Relaxed structures: AgSb3Te4

In AgSb3Te4, a fraction x of the Sb atoms was replaced by Bi. Every composition used one cell of 8 atoms with 3 of these sites, and the atoms and the lattice relaxed.

AgSb3Te4 (I4/mmm), unstable to distortion according to a learned potential, relaxed in PBEsol:
{"group": "I4/mmm", "cell": {"a": 6.156, "c": 12.11}, "sites": [["Ag", "2a", 0, 0, 0], ["Sb", "2b", 0, 0, 0.5], ["Sb", "4d", 0, 0.5, 0.25], ["Te", "4c", 0, 0.5, 0], ["Te", "4e", 0, 0, 0.2438]]}

AgSb3Te4 (I4/mmm), unstable to distortion according to a learned potential, relaxed in r2SCAN+D3(BJ)-ATM:
{"group": "I4/mmm", "cell": {"a": 6.204, "c": 12.188}, "sites": [["Ag", "2a", 0, 0, 0], ["Sb", "2b", 0, 0, 0.5], ["Sb", "4d", 0, 0.5, 0.25], ["Te", "4c", 0, 0.5, 0], ["Te", "4e", 0, 0, 0.2465]]}

AgSb3Te4 (I4/mmm), unstable to distortion according to a learned potential, relaxed in HISS:
{"group": "I4/mmm", "cell": {"a": 6.194, "c": 12.235}, "sites": [["Ag", "2a", 0, 0, 0], ["Sb", "2b", 0, 0, 0.5], ["Sb", "4d", 0, 0.5, 0.25], ["Te", "4c", 0, 0.5, 0], ["Te", "4e", 0, 0, 0.2508]]}

AgSb3Te4 (I4/mmm), unstable to distortion according to a learned potential, relaxed in HSE06:
{"group": "I4/mmm", "cell": {"a": 6.205, "c": 12.249}, "sites": [["Ag", "2a", 0, 0, 0], ["Sb", "2b", 0, 0, 0.5], ["Sb", "4d", 0, 0.5, 0.25], ["Te", "4c", 0, 0.5, 0], ["Te", "4e", 0, 0, 0.2499]]}

AgBiSb2Te4 (I4/mmm), unstable to distortion according to a learned potential, relaxed in PBEsol:
{"group": "I4/mmm", "cell": {"a": 6.209, "c": 12.168}, "sites": [["Ag", "2a", 0, 0, 0], ["Bi", "2b", 0, 0, 0.5], ["Sb", "4d", 0, 0.5, 0.25], ["Te", "4c", 0, 0.5, 0], ["Te", "4e", 0, 0, 0.2403]]}

AgBiSb2Te4 (I4/mmm), unstable to distortion according to a learned potential, relaxed in r2SCAN+D3(BJ)-ATM:
{"group": "I4/mmm", "cell": {"a": 6.257, "c": 12.254}, "sites": [["Ag", "2a", 0, 0, 0], ["Bi", "2b", 0, 0, 0.5], ["Sb", "4d", 0, 0.5, 0.25], ["Te", "4c", 0, 0.5, 0], ["Te", "4e", 0, 0, 0.2431]]}

AgBiSb2Te4 (I4/mmm), unstable to distortion according to a learned potential, relaxed in HISS:
{"group": "I4/mmm", "cell": {"a": 6.246, "c": 12.303}, "sites": [["Ag", "2a", 0, 0, 0], ["Bi", "2b", 0, 0, 0.5], ["Sb", "4d", 0, 0.5, 0.25], ["Te", "4c", 0, 0.5, 0], ["Te", "4e", 0, 0, 0.2475]]}

AgBiSb2Te4 (I4/mmm), unstable to distortion according to a learned potential, relaxed in HSE06:
{"group": "I4/mmm", "cell": {"a": 6.256, "c": 12.32}, "sites": [["Ag", "2a", 0, 0, 0], ["Bi", "2b", 0, 0, 0.5], ["Sb", "4d", 0, 0.5, 0.25], ["Te", "4c", 0, 0.5, 0], ["Te", "4e", 0, 0, 0.2467]]}

AgBi2SbTe4 (I4/mmm), unstable to distortion according to a learned potential, relaxed in PBEsol:
{"group": "I4/mmm", "cell": {"a": 6.259, "c": 12.285}, "sites": [["Ag", "2a", 0, 0, 0], ["Bi", "4d", 0, 0.5, 0.25], ["Sb", "2b", 0, 0, 0.5], ["Te", "4c", 0, 0.5, 0], ["Te", "4e", 0, 0, 0.2453]]}

AgBi2SbTe4 (I4/mmm), unstable to distortion according to a learned potential, relaxed in r2SCAN+D3(BJ)-ATM:
{"group": "I4/mmm", "cell": {"a": 6.314, "c": 12.361}, "sites": [["Ag", "2a", 0, 0, 0], ["Bi", "4d", 0, 0.5, 0.25], ["Sb", "2b", 0, 0, 0.5], ["Te", "4c", 0, 0.5, 0], ["Te", "4e", 0, 0, 0.2481]]}

AgBi2SbTe4 (I4/mmm), unstable to distortion according to a learned potential, relaxed in HISS:
{"group": "I4/mmm", "cell": {"a": 6.303, "c": 12.413}, "sites": [["Ag", "2a", 0, 0, 0], ["Bi", "4d", 0, 0.5, 0.25], ["Sb", "2b", 0, 0, 0.5], ["Te", "4c", 0, 0.5, 0], ["Te", "4e", 0, 0, 0.2526]]}

AgBi2SbTe4 (I4/mmm), unstable to distortion according to a learned potential, relaxed in HSE06:
{"group": "I4/mmm", "cell": {"a": 6.313, "c": 12.435}, "sites": [["Ag", "2a", 0, 0, 0], ["Bi", "4d", 0, 0.5, 0.25], ["Sb", "2b", 0, 0, 0.5], ["Te", "4c", 0, 0.5, 0], ["Te", "4e", 0, 0, 0.2519]]}

AgBi3Te4 (I4/mmm), unstable to distortion according to a learned potential, relaxed in PBEsol:
{"group": "I4/mmm", "cell": {"a": 6.307, "c": 12.337}, "sites": [["Ag", "2a", 0, 0, 0], ["Bi", "2b", 0, 0, 0.5], ["Bi", "4d", 0, 0.5, 0.25], ["Te", "4c", 0, 0.5, 0], ["Te", "4e", 0, 0, 0.2412]]}

AgBi3Te4 (I4/mmm), unstable to distortion according to a learned potential, relaxed in r2SCAN+D3(BJ)-ATM:
{"group": "I4/mmm", "cell": {"a": 6.362, "c": 12.422}, "sites": [["Ag", "2a", 0, 0, 0], ["Bi", "2b", 0, 0, 0.5], ["Bi", "4d", 0, 0.5, 0.25], ["Te", "4c", 0, 0.5, 0], ["Te", "4e", 0, 0, 0.2443]]}

AgBi3Te4 (I4/mmm), unstable to distortion according to a learned potential, relaxed in HISS:
{"group": "I4/mmm", "cell": {"a": 6.35, "c": 12.473}, "sites": [["Ag", "2a", 0, 0, 0], ["Bi", "2b", 0, 0, 0.5], ["Bi", "4d", 0, 0.5, 0.25], ["Te", "4c", 0, 0.5, 0], ["Te", "4e", 0, 0, 0.2492]]}

AgBi3Te4 (I4/mmm), unstable to distortion according to a learned potential, relaxed in HSE06:
{"group": "I4/mmm", "cell": {"a": 6.359, "c": 12.497}, "sites": [["Ag", "2a", 0, 0, 0], ["Bi", "2b", 0, 0, 0.5], ["Bi", "4d", 0, 0.5, 0.25], ["Te", "4c", 0, 0.5, 0], ["Te", "4e", 0, 0, 0.2484]]}
